Relaxed structures: PtNi4CuAl6

One point defect at a time was put into PtNi4CuAl6: Al vacancy (next to 6 Al, 2 Cu and 6 Ni); Al-on-Ni antisite (site 1 of 4); Ni vacancy (site 3 of 4). The perfect cell has 24 atoms. Its lattice was held, and the atoms relaxed.

A neutral Al vacancy (next to 6 Al, 2 Cu and 6 Ni) in PtNi4CuAl6 (P4mm), 24-atom cell, relaxed in r2SCAN (VASP) (doubtful: the result may have an error that comes from the set-up or the analysis):
23
Lattice="-4.1156 4.1156 0 -4.1156 -4.1156 0 0 -4.1156 8.7708" pbc="T T T"
Al -6.173 0 1.348
Al -4.116 -2.058 1.383
Al -2.058 0 1.439
Al -4.116 2.058 1.383
Pt -2.058 -2.082 2.934
Pt -6.173 -2.033 2.934
Ni -4.096 -4.116 2.996
Ni -4.135 0 2.996
Al -4.116 -6.173 4.493
Al -6.173 -4.116 4.487
Al -4.116 -2.058 4.493
Al -2.058 -4.116 4.574
Ni -4.136 -4.116 5.866
Ni -6.173 -2.075 5.907
Ni -2.058 -2.04 5.907
Ni -4.095 0 5.866
Al -4.116 -6.173 7.263
Al -6.173 -4.116 7.307
Al -4.116 -2.058 7.263
Cu -3.964 -4.116 8.631
Cu -0.152 -4.116 8.631
Ni -2.058 -2.081 8.711
Ni -6.173 -2.034 8.711

A neutral Al vacancy (next to 6 Al, 2 Cu and 6 Ni) in PtNi4CuAl6 (P4mm), 24-atom cell, relaxed in PBEsol (VASP) (doubtful: the result may have an error that comes from the set-up or the analysis):
23
Lattice="-4.1148 4.1148 0 -4.1148 -4.1148 0 0 -4.1148 8.7712" pbc="T T T"
Al -6.172 0 1.341
Al -4.115 -2.057 1.381
Al -4.115 2.057 1.381
Al -2.057 0 1.452
Pt -2.057 -2.089 2.934
Pt -6.172 -2.026 2.934
Ni -4.091 -4.115 3.002
Ni -4.139 0 3.002
Al -4.115 -6.172 4.491
Al -6.172 -4.115 4.484
Al -4.115 -2.057 4.491
Al -2.057 -4.115 4.588
Ni -4.139 -4.115 5.87
Ni -6.172 -2.078 5.909
Ni -2.057 -2.036 5.909
Ni -4.091 0 5.87
Al -4.115 -6.172 7.261
Al -6.172 -4.115 7.317
Al -4.115 -2.057 7.261
Cu -3.928 -4.115 8.612
Cu -0.187 -4.115 8.612
Ni -2.057 -6.136 8.71
Ni -2.057 -2.094 8.71

A neutral Al-on-Ni antisite (site 1 of 4) in PtNi4CuAl6 (P4mm), 24-atom cell, relaxed in r2SCAN (VASP) (doubtful: the result may have an error that comes from the set-up or the analysis):
{"group": "I4mm", "cell": {"a": 5.82, "c": 17.542}, "sites": [["Al", "2a", 0, 0, 0.4953], ["Al", "8c", 0.2393, 0.2393, 0.9107], ["Al", "8c", 0.2412, 0.2412, 0.0841], ["Al", "8c", 0.2491, 0.2491, 0.7547], ["Cu", "4b", 0, 0.5, 0.4982], ["Ni", "2a", 0, 0, 0.3438], ["Ni", "2a", 0, 0, 0.8312], ["Ni", "2a", 0, 0, 0.9968], ["Ni", "4b", 0, 0.5, 0.1689], ["Ni", "4b", 0, 0.5, 0.3334], ["Pt", "2a", 0, 0, 0.172], ["Pt", "2a", 0, 0, 0.662]]}

A neutral Al-on-Ni antisite (site 1 of 4) in PtNi4CuAl6 (P4mm), 24-atom cell, relaxed in PBEsol (VASP) (doubtful: the result may have an error that comes from the set-up or the analysis):
{"group": "I4mm", "cell": {"a": 5.819, "c": 17.542}, "sites": [["Al", "2a", 0, 0, 0.4953], ["Al", "8c", 0.2389, 0.2389, 0.9106], ["Al", "8c", 0.2412, 0.2412, 0.0843], ["Al", "8c", 0.2492, 0.2492, 0.7546], ["Cu", "4b", 0, 0.5, 0.4982], ["Ni", "2a", 0, 0, 0.3439], ["Ni", "2a", 0, 0, 0.8306], ["Ni", "2a", 0, 0, 0.997], ["Ni", "4b", 0, 0.5, 0.1689], ["Ni", "4b", 0, 0.5, 0.3334], ["Pt", "2a", 0, 0, 0.1723], ["Pt", "2a", 0, 0, 0.6622]]}

A neutral Ni vacancy (site 3 of 4) in PtNi4CuAl6 (P4mm), 24-atom cell, relaxed in r2SCAN (VASP):
{"group": "I4mm", "cell": {"a": 5.82, "c": 17.542}, "sites": [["Al", "8c", 0.2434, 0.2434, 0.4127], ["Al", "8c", 0.2454, 0.2454, 0.2565], ["Al", "8c", 0.2493, 0.2493, 0.0803], ["Cu", "4b", 0, 0.5, 0.4956], ["Ni", "2a", 0, 0, 0.5004], ["Ni", "2a", 0, 0, 0.8356], ["Ni", "2a", 0, 0, 0.9958], ["Ni", "4b", 0, 0.5, 0.1713], ["Ni", "4b", 0, 0.5, 0.3337], ["Pt", "2a", 0, 0, 0.166], ["Pt", "2a", 0, 0, 0.6676]]}

A neutral Ni vacancy (site 3 of 4) in PtNi4CuAl6 (P4mm), 24-atom cell, relaxed in PBEsol (VASP):
{"group": "I4mm", "cell": {"a": 5.819, "c": 17.542}, "sites": [["Al", "8c", 0.2431, 0.2431, 0.4126], ["Al", "8c", 0.2451, 0.2451, 0.2564], ["Al", "8c", 0.2494, 0.2494, 0.0804], ["Cu", "4b", 0, 0.5, 0.4954], ["Ni", "2a", 0, 0, 0.5007], ["Ni", "2a", 0, 0, 0.8355], ["Ni", "2a", 0, 0, 0.9958], ["Ni", "4b", 0, 0.5, 0.1716], ["Ni", "4b", 0, 0.5, 0.3338], ["Pt", "2a", 0, 0, 0.1656], ["Pt", "2a", 0, 0, 0.6677]]}
